Relaxed structures from a DFT study of In on Hf's site in HfS2 (P-3m1)

They can include metastable forms and reference structures, such as a clean host or a free molecule. Learned potentials proposed many of the starting structures, and made any amorphous part.

A periodic cell (Hf17InS36, charge -1), relaxed in r2SCAN+rVV10:
54
Lattice="10.8913 0 0 5.4457 9.4321 0 0 0 11.7602" pbc="T T T"
In 0.005 0 0.002
Hf 5.451 3.138 0.001
Hf 9.095 3.123 0.001
Hf 3.651 6.311 0.011
Hf 10.901 6.293 0.001
Hf 12.74 9.43 0.006
S 3.63 2.093 1.435
S 7.264 2.099 1.445
S 5.451 5.236 1.444
S 9.081 5.241 1.421
S 12.709 5.234 1.42
S 10.893 8.389 1.421
S 10.894 2.162 1.466
S 7.321 8.348 1.466
S 14.47 8.353 1.478
S 1.817 1.05 4.449
S 5.447 1.049 4.446
S 9.076 1.049 4.448
S 3.629 4.193 4.445
S 7.263 4.192 4.446
S 5.447 7.337 4.449
S 10.893 4.195 4.452
S 9.079 7.336 4.452
S 12.707 7.336 4.45
Hf 0 0.001 5.88
Hf 3.631 0.003 5.881
Hf 7.263 0.001 5.88
Hf 1.816 3.144 5.881
Hf 5.446 3.146 5.876
Hf 9.077 3.143 5.881
Hf 3.633 6.288 5.879
Hf 7.26 6.287 5.88
Hf 10.893 6.288 5.885
S 3.634 2.098 7.312
S 7.258 2.098 7.309
S 10.892 2.096 7.312
S 5.445 5.237 7.311
S 9.075 5.239 7.314
S 12.71 5.239 7.315
S 7.262 8.383 7.31
S 10.893 8.386 7.314
S 14.522 8.382 7.311
S 5.455 1.043 10.339
S 1.877 1.08 10.284
S 9.026 1.083 10.294
S 3.636 4.199 10.341
S 7.264 4.191 10.338
S 10.893 4.2 10.314
S 5.451 7.271 10.294
S 9.083 7.333 10.313
S 12.712 7.34 10.322
Hf 1.806 3.122 11.748
Hf 7.257 6.309 11.757
Hf 9.054 9.431 11.752

A periodic cell (Hf17InS36, charge +1), relaxed in r2SCAN+rVV10:
54
Lattice="10.8913 0 0 5.4457 9.4321 0 0 0 11.7602" pbc="T T T"
Hf 3.663 6.337 0.029
Hf 5.509 3.133 0.09
Hf 7.305 6.294 0.073
Hf 9.111 9.431 0.285
S 11.247 1.857 0.903
S 7.424 2.11 1.386
S 9.147 5.121 1.354
S 3.68 2.218 1.51
S 5.463 5.26 1.469
S 12.678 5.329 1.477
S 7.228 8.298 1.507
S 14.349 8.296 1.547
S 10.927 8.376 1.501
S 1.818 1.052 4.442
S 5.448 1.055 4.444
S 9.085 1.056 4.436
S 3.633 4.193 4.448
S 7.262 4.195 4.448
S 10.893 4.187 4.438
S 9.076 7.337 4.449
S 12.71 7.338 4.446
S 5.452 7.339 4.452
Hf 0.002 0.005 5.878
Hf 3.637 0.002 5.879
Hf 7.265 0.004 5.877
Hf 1.819 3.146 5.881
Hf 5.448 3.146 5.88
Hf 9.074 3.146 5.882
Hf 3.635 6.29 5.878
Hf 7.262 6.291 5.883
Hf 10.895 6.29 5.88
S 3.628 2.095 7.327
S 7.261 2.095 7.314
S 10.895 2.099 7.317
S 5.446 5.239 7.314
S 9.081 5.243 7.315
S 12.711 5.242 7.311
S 7.264 8.394 7.322
S 10.897 8.387 7.313
S 14.523 8.385 7.307
S 8.993 0.996 10.217
S 5.468 7.062 10.201
S 3.758 4.199 10.291
S 7.255 4.198 10.267
S 10.969 4.303 10.254
S 12.737 7.348 10.309
S 5.315 1.042 10.416
S 9.036 7.48 10.392
S 1.48 1.232 10.809
Hf 9.054 3.164 11.505
Hf 7.253 0.027 11.692
Hf 12.888 3.478 11.731
Hf 10.861 6.342 11.686
In 16.079 8.99 11.69

A periodic cell (Hf17InS36, charge +1), relaxed in r2SCAN+rVV10:
54
Lattice="10.8913 0 0 5.4457 9.4321 0 0 0 11.7602" pbc="T T T"
Hf 8.99 3.036 0.044
Hf 5.524 3.179 0.103
Hf 10.932 6.241 0.074
Hf 3.741 6.416 0.106
Hf 9.063 9.378 0.093
Hf 7.371 6.336 0.195
S 10.365 0.954 1.359
S 3.559 2.139 1.441
S 12.83 5.22 1.43
S 7.195 2.051 1.496
S 9.171 5.107 1.502
S 5.471 5.291 1.534
S 7.409 8.348 1.503
S 10.97 8.356 1.453
S 14.5 8.743 1.494
S 5.438 1.06 4.441
S 3.611 4.222 4.441
S 7.263 4.217 4.447
S 1.799 1.069 4.452
S 9.058 1.077 4.478
S 10.882 4.204 4.459
S 5.436 7.361 4.456
S 9.073 7.351 4.465
S 12.697 7.357 4.461
Hf 3.623 0.026 5.881
Hf 7.24 0.022 5.901
Hf 10.879 0.022 5.887
Hf 5.434 3.17 5.853
Hf 9.061 3.171 5.906
Hf 12.705 3.164 5.885
Hf 7.253 6.307 5.89
Hf 10.882 6.302 5.899
Hf 14.514 6.306 5.889
S 3.633 2.125 7.305
S 7.226 2.13 7.306
S 10.888 2.117 7.329
S 5.436 5.251 7.313
S 9.066 5.262 7.34
S 12.701 5.255 7.332
S 7.253 8.406 7.323
S 10.876 8.403 7.331
S 14.512 8.399 7.328
S 8.796 1.173 10.075
S 2.108 1.161 10.178
S 5.391 1.135 10.35
S 3.789 4.364 10.303
S 5.548 7.161 10.299
S 7.29 4.177 10.425
S 9.144 7.275 10.395
S 12.758 7.301 10.379
S 10.912 4.013 10.49
In 10.904 0.124 10.762
Hf 7.135 0.021 11.633
Hf 2.119 3.278 11.563

A periodic cell (Hf35InS72, charge -1), relaxed in r2SCAN+rVV10:
108
Lattice="10.8913 -6.2881 -5.8801 0 12.5762 -5.8801 10.8913 6.2881 5.8801" pbc="T T T"
S 10.893 -2.091 -7.319
S 9.078 1.053 -7.315
S 12.711 1.053 -7.316
S 7.265 4.193 -7.315
S 10.895 4.194 -7.313
S 14.524 4.193 -7.314
S 5.452 7.333 -7.316
S 9.081 7.336 -7.313
S 12.708 7.336 -7.312
S 16.336 7.334 -7.314
S 3.636 10.477 -7.315
S 7.268 10.479 -7.316
S 10.895 10.479 -7.312
S 14.521 10.478 -7.314
S 18.154 10.478 -7.312
Hf 7.269 -0.008 -5.881
Hf 10.895 -0.006 -5.882
Hf 5.449 3.144 -5.881
Hf 9.078 3.141 -5.882
Hf 12.711 3.14 -5.882
Hf 3.629 6.296 -5.881
Hf 7.261 6.288 -5.882
Hf 10.894 6.287 -5.883
Hf 14.527 6.288 -5.881
Hf 5.445 9.435 -5.881
Hf 9.077 9.434 -5.881
Hf 12.711 9.434 -5.88
Hf 16.345 9.435 -5.879
Hf 1.806 9.453 -5.878
Hf 19.984 9.453 -5.874
S 9.076 -1.036 -4.453
S 12.713 -1.037 -4.455
S 10.894 2.101 -4.451
S 14.526 2.099 -4.451
S 5.453 5.236 -4.45
S 9.079 5.24 -4.451
S 12.708 5.239 -4.451
S 16.337 5.236 -4.45
S 3.645 8.373 -4.452
S 7.269 8.38 -4.45
S 10.893 8.382 -4.45
S 5.463 11.524 -4.453
S 9.084 11.527 -4.45
S 16.326 11.524 -4.451
S 10.894 -4.111 -4.422
S 7.263 2.101 -4.45
S 14.52 8.38 -4.449
S 18.145 8.373 -4.45
S 1.89 11.488 -4.416
S 12.705 11.527 -4.449
S 19.899 11.488 -4.412
S 1.889 1.088 -1.469
S 19.899 1.089 -1.467
S 10.894 16.687 -1.461
S 9.085 1.049 -1.433
S 12.706 1.049 -1.432
S 5.464 1.052 -1.432
S 16.326 1.051 -1.429
S 3.645 4.204 -1.433
S 7.268 4.195 -1.432
S 10.895 4.193 -1.431
S 14.521 4.195 -1.431
S 18.144 4.204 -1.43
S 5.453 7.34 -1.432
S 9.08 7.337 -1.431
S 12.71 7.336 -1.43
S 16.337 7.34 -1.431
S 7.263 10.477 -1.432
S 10.895 10.476 -1.431
S 14.526 10.476 -1.432
S 9.076 13.613 -1.428
S 12.713 13.611 -1.429
In 0.002 0 -0.001
Hf 3.608 0.001 -0.003
Hf 7.255 0 -0.002
Hf 10.895 0 -0.001
Hf 14.535 0 0
Hf 18.182 0 0.001
Hf 1.807 3.122 -0.008
Hf 5.444 3.14 -0.003
Hf 9.078 3.142 -0.002
Hf 12.712 3.142 -0.001
Hf 16.346 3.14 -0.001
Hf 19.982 3.122 -0.004
Hf 3.629 6.28 -0.002
Hf 7.262 6.288 -0.001
Hf 10.895 6.288 0.001
Hf 14.528 6.287 0
Hf 5.449 9.432 -0.001
Hf 9.079 9.436 0
Hf 12.711 9.435 0
Hf 7.269 12.585 0
Hf 10.894 12.583 0
S 3.636 2.099 1.432
S 7.268 2.098 1.432
S 10.895 2.097 1.43
S 14.521 2.097 1.434
S 18.153 2.099 1.435
S 5.452 5.241 1.432
S 9.081 5.24 1.43
S 12.708 5.24 1.43
S 16.337 5.242 1.434
S 7.265 8.383 1.432
S 10.894 8.382 1.431
S 14.525 8.383 1.432
S 9.079 11.524 1.434
S 12.71 11.524 1.434
S 10.897 14.666 1.439

A periodic cell (Hf17InS36, charge +1), relaxed in HSE06:
54
Lattice="10.8913 0 0 5.4457 9.4321 0 0 0 11.7602" pbc="T T T"
Hf 8.985 3.034 0.052
Hf 5.526 3.178 0.102
Hf 10.934 6.239 0.076
Hf 3.742 6.421 0.105
Hf 9.062 9.38 0.103
Hf 7.375 6.34 0.201
S 10.352 0.939 1.335
S 3.566 2.145 1.442
S 12.832 5.215 1.426
S 7.191 2.044 1.5
S 9.178 5.098 1.502
S 5.467 5.291 1.531
S 7.419 8.344 1.517
S 10.967 8.351 1.459
S 14.48 8.748 1.498
S 5.438 1.06 4.441
S 3.612 4.222 4.439
S 7.263 4.218 4.446
S 1.804 1.072 4.452
S 9.06 1.078 4.475
S 10.883 4.206 4.459
S 5.437 7.354 4.461
S 9.071 7.352 4.468
S 12.698 7.355 4.462
Hf 3.625 0.029 5.882
Hf 7.242 0.021 5.897
Hf 10.883 0.021 5.88
Hf 5.434 3.17 5.85
Hf 9.062 3.173 5.903
Hf 12.705 3.167 5.883
Hf 7.254 6.303 5.893
Hf 10.883 6.301 5.899
Hf 14.513 6.303 5.891
S 3.634 2.128 7.303
S 7.229 2.129 7.302
S 10.887 2.116 7.324
S 5.436 5.249 7.312
S 9.068 5.262 7.338
S 12.7 5.255 7.331
S 7.255 8.406 7.319
S 10.878 8.403 7.325
S 14.515 8.402 7.322
S 8.783 1.176 10.073
S 2.106 1.161 10.183
S 3.804 4.374 10.301
S 5.554 7.163 10.305
S 5.383 1.14 10.351
S 7.293 4.183 10.43
S 9.141 7.282 10.402
S 12.76 7.301 10.384
S 10.911 4.008 10.499
In 10.886 0.126 10.747
Hf 7.122 0.02 11.639
Hf 2.133 3.282 11.558

A periodic cell (Hf17InS36, charge -1), relaxed in HSE06:
54
Lattice="10.8913 0 0 5.4457 9.4321 0 0 0 11.7602" pbc="T T T"
In 0.004 0.001 0.003
Hf 9.094 3.121 0.001
Hf 3.647 6.312 0.01
Hf 10.899 6.292 0.009
Hf 12.737 9.429 0.007
S 3.635 2.096 1.431
S 7.261 2.099 1.44
S 5.452 5.233 1.438
S 9.081 5.24 1.422
S 12.71 5.234 1.423
S 10.892 8.388 1.424
S 10.895 2.161 1.461
S 7.32 8.351 1.461
S 14.469 8.352 1.472
S 5.447 1.049 4.448
S 9.076 1.05 4.45
S 3.63 4.192 4.448
S 7.263 4.192 4.448
S 1.817 1.05 4.451
S 10.893 4.193 4.452
S 5.447 7.337 4.451
S 9.078 7.336 4.454
S 12.707 7.336 4.452
Hf 3.632 0.003 5.88
Hf 7.263 0.001 5.879
Hf 10.891 0.002 5.88
Hf 1.817 3.144 5.881
Hf 5.447 3.146 5.877
Hf 9.077 3.143 5.88
Hf 3.633 6.288 5.879
Hf 7.26 6.287 5.88
Hf 10.893 6.287 5.883
S 3.634 2.099 7.31
S 7.259 2.097 7.308
S 10.892 2.097 7.31
S 5.445 5.238 7.309
S 9.076 5.239 7.311
S 12.71 5.239 7.312
S 7.262 8.384 7.307
S 10.893 8.385 7.311
S 14.521 8.383 7.308
S 5.455 1.043 10.337
S 1.876 1.08 10.291
S 9.026 1.081 10.3
S 3.635 4.2 10.339
S 7.267 4.193 10.337
S 10.892 4.202 10.319
S 5.451 7.272 10.302
S 9.087 7.331 10.318
S 12.708 7.336 10.326
Hf 1.806 3.123 11.75
Hf 5.451 3.14 11.752
Hf 7.257 6.311 11.759
Hf 9.057 9.431 11.753

A periodic cell (Hf17InS36, net moment 1 μB), relaxed in HSE06:
54
Lattice="10.8913 0 0 5.4457 9.4321 0 0 0 11.7602" pbc="T T T"
Hf 3.638 6.299 0.001
Hf 10.894 6.289 0
S 3.626 2.095 1.426
S 7.256 2.1 1.433
S 5.446 5.234 1.437
S 9.081 5.24 1.423
S 12.702 5.234 1.422
S 10.885 8.385 1.419
S 10.885 2.162 1.45
S 7.326 8.345 1.455
S 14.463 8.356 1.458
S 9.082 1.049 4.436
S 1.821 1.051 4.438
S 5.453 1.05 4.436
S 3.635 4.193 4.44
S 7.269 4.192 4.435
S 10.9 4.195 4.441
S 5.45 7.337 4.439
S 9.086 7.334 4.439
S 12.714 7.335 4.438
Hf 0.006 0.002 5.87
Hf 3.636 0 5.867
Hf 7.268 -0.001 5.87
Hf 1.821 3.145 5.876
Hf 5.451 3.147 5.871
Hf 9.083 3.144 5.869
Hf 3.637 6.29 5.876
Hf 7.266 6.289 5.869
Hf 10.897 6.29 5.875
S 3.639 2.096 7.305
S 7.268 2.097 7.304
S 10.895 2.097 7.305
S 5.453 5.241 7.305
S 9.081 5.241 7.306
S 12.714 5.242 7.31
S 7.268 8.386 7.301
S 10.898 8.389 7.306
S 14.527 8.387 7.306
S 5.453 1.048 10.324
S 1.875 1.081 10.278
S 9.022 1.084 10.297
S 3.634 4.196 10.325
S 7.255 4.187 10.324
S 10.89 4.198 10.31
S 5.449 7.263 10.295
S 9.081 7.326 10.309
S 12.706 7.333 10.318
Hf 3.611 0 11.741
Hf 1.807 3.125 11.741
Hf 5.443 3.142 11.749
Hf 9.084 3.135 11.755
Hf 7.252 6.306 11.753
In 5.462 9.425 11.757
Hf 12.721 9.429 11.758

A periodic cell (Hf17InS36, charge +1), relaxed in DD-RSH-CAM:
54
Lattice="10.8913 0 0 5.4457 9.4321 0 0 0 11.7602" pbc="T T T"
Hf 8.988 3.033 0.054
Hf 5.526 3.179 0.105
Hf 10.935 6.24 0.076
Hf 3.744 6.421 0.106
Hf 9.061 9.383 0.104
Hf 7.372 6.338 0.204
S 10.351 0.937 1.339
S 3.562 2.146 1.446
S 12.832 5.212 1.428
S 7.191 2.043 1.505
S 9.179 5.098 1.506
S 5.465 5.29 1.539
S 7.415 8.347 1.521
S 10.967 8.352 1.462
S 14.48 8.75 1.501
S 1.804 1.071 4.448
S 5.438 1.058 4.438
S 3.611 4.222 4.436
S 7.265 4.219 4.444
S 9.06 1.077 4.471
S 10.881 4.207 4.456
S 5.437 7.354 4.457
S 9.07 7.352 4.464
S 12.698 7.356 4.458
Hf 5.435 3.169 5.849
Hf 3.624 0.028 5.882
Hf 7.243 0.021 5.898
Hf 10.884 0.021 5.88
Hf 9.063 3.171 5.904
Hf 12.705 3.166 5.883
Hf 7.254 6.305 5.893
Hf 10.883 6.303 5.898
Hf 14.513 6.304 5.891
S 3.635 2.128 7.306
S 7.229 2.128 7.306
S 10.888 2.115 7.328
S 5.436 5.248 7.314
S 9.068 5.262 7.34
S 12.7 5.255 7.333
S 7.254 8.407 7.324
S 10.878 8.405 7.329
S 14.516 8.403 7.326
S 8.783 1.178 10.069
S 2.109 1.161 10.175
S 5.382 1.144 10.347
S 3.806 4.375 10.297
S 5.555 7.153 10.296
S 7.294 4.182 10.429
S 9.138 7.283 10.402
S 12.762 7.301 10.382
S 10.909 4.011 10.492
In 10.888 0.12 10.749
Hf 7.122 0.021 11.637
Hf 2.132 3.281 11.553

A periodic cell (Hf17InS36, charge -1), relaxed in DD-RSH-CAM:
54
Lattice="10.8913 0 0 5.4457 9.4321 0 0 0 11.7602" pbc="T T T"
In 0.004 0 0.002
Hf 9.093 3.123 0
Hf 3.647 6.31 0.01
Hf 10.899 6.291 0.01
Hf 12.735 9.43 0.007
S 3.636 2.097 1.434
S 7.26 2.1 1.443
S 5.452 5.233 1.442
S 9.082 5.24 1.427
S 12.71 5.234 1.427
S 10.892 8.387 1.428
S 10.895 2.162 1.463
S 7.322 8.35 1.463
S 14.469 8.352 1.474
S 1.816 1.049 4.447
S 5.447 1.048 4.444
S 9.076 1.049 4.446
S 3.63 4.193 4.444
S 7.263 4.192 4.445
S 10.893 4.193 4.449
S 5.447 7.337 4.447
S 9.078 7.336 4.449
S 12.706 7.336 4.448
Hf 0 0.001 5.88
Hf 3.631 0.002 5.88
Hf 7.263 0.001 5.879
Hf 1.817 3.143 5.881
Hf 5.447 3.145 5.877
Hf 9.077 3.142 5.88
Hf 3.632 6.289 5.879
Hf 7.26 6.288 5.88
Hf 10.893 6.288 5.883
S 3.634 2.098 7.314
S 7.259 2.097 7.312
S 10.892 2.097 7.313
S 5.446 5.239 7.312
S 9.076 5.239 7.314
S 12.71 5.24 7.315
S 7.262 8.384 7.312
S 10.893 8.386 7.314
S 14.522 8.383 7.312
S 5.455 1.044 10.332
S 1.877 1.08 10.288
S 9.025 1.082 10.297
S 3.635 4.199 10.334
S 7.265 4.192 10.333
S 10.893 4.201 10.316
S 5.451 7.271 10.299
S 9.087 7.331 10.316
S 12.708 7.335 10.323
Hf 1.808 3.124 11.75
Hf 3.613 0 11.753
Hf 5.451 3.141 11.751
Hf 7.257 6.31 11.759

A periodic cell (Hf17InS36, net moment 1 μB), relaxed in DD-RSH-CAM:
54
Lattice="10.8913 0 0 5.4457 9.4321 0 0 0 11.7602" pbc="T T T"
In 0.01 0.006 0.005
Hf 9.092 3.115 0.004
Hf 12.685 3.123 0.003
Hf 10.896 6.288 0.005
S 3.632 2.095 1.434
S 7.255 2.098 1.438
S 5.441 5.238 1.437
S 9.074 5.237 1.42
S 12.707 5.246 1.433
S 10.891 8.39 1.414
S 10.894 2.17 1.482
S 7.325 8.343 1.455
S 14.462 8.356 1.456
S 5.453 1.048 4.429
S 9.086 1.049 4.431
S 1.821 1.052 4.431
S 3.636 4.192 4.439
S 7.269 4.193 4.433
S 10.902 4.193 4.437
S 5.451 7.335 4.434
S 9.089 7.336 4.43
S 12.713 7.335 4.436
Hf 0.011 0 5.869
Hf 3.636 -0.001 5.862
Hf 7.27 0.002 5.868
Hf 1.821 3.143 5.878
Hf 5.452 3.143 5.874
Hf 9.085 3.144 5.869
Hf 3.638 6.291 5.879
Hf 7.27 6.293 5.867
Hf 10.894 6.287 5.874
S 3.639 2.093 7.31
S 7.272 2.098 7.309
S 10.896 2.094 7.31
S 5.458 5.241 7.309
S 9.079 5.24 7.31
S 12.714 5.241 7.315
S 7.27 8.387 7.306
S 10.898 8.389 7.306
S 14.529 8.39 7.309
S 1.87 1.088 10.281
S 5.444 1.053 10.315
S 9.01 1.082 10.276
S 3.624 4.189 10.326
S 7.264 4.185 10.325
S 10.89 4.193 10.313
S 5.445 7.269 10.288
S 9.08 7.326 10.306
S 12.701 7.331 10.308
Hf 3.609 0 11.744
Hf 7.286 0.004 11.742
Hf 5.442 3.144 11.745
Hf 3.638 6.294 11.749
Hf 7.248 6.303 11.744
